Relaxed structures: NbCrN

Biaxial strain was applied to NbCrN in the (001) plane. Positive strain is tensile. The atoms and the rest of the lattice relaxed, so that the only stress is the imposed one.

NbCrN (P4/nmm), -1.2% biaxial strain in the (001) plane, relaxed in PBE (VASP):
{"group": "P4/nmm", "origin": 2, "cell": {"a": 2.986, "c": 7.416}, "sites": [["Cr", "2c", 0.25, 0.25, 0.4142], ["N", "2c", 0.25, 0.25, 0.1384], ["Nb", "2c", 0.25, 0.25, 0.823]]}

NbCrN (P4/nmm), +1.2% biaxial strain in the (001) plane, relaxed in PBE (VASP):
{"group": "P4/nmm", "origin": 2, "cell": {"a": 3.059, "c": 7.317}, "sites": [["Cr", "2c", 0.25, 0.25, 0.4147], ["N", "2c", 0.25, 0.25, 0.1396], ["Nb", "2c", 0.25, 0.25, 0.8258]]}

NbCrN (P4/nmm), +2.4% biaxial strain in the (001) plane, relaxed in PBE (VASP):
{"group": "P4/nmm", "origin": 2, "cell": {"a": 3.095, "c": 7.271}, "sites": [["Cr", "2c", 0.25, 0.25, 0.415], ["N", "2c", 0.25, 0.25, 0.1402], ["Nb", "2c", 0.25, 0.25, 0.8272]]}

NbCrN (P4/nmm), +2.4% biaxial strain in the (001) plane, other dimensions held, relaxed in PBE (VASP):
{"group": "P4/nmm", "origin": 2, "cell": {"a": 3.095, "c": 7.365}, "sites": [["Cr", "2c", 0.25, 0.25, 0.4146], ["N", "2c", 0.25, 0.25, 0.1406], ["Nb", "2c", 0.25, 0.25, 0.8264]]}
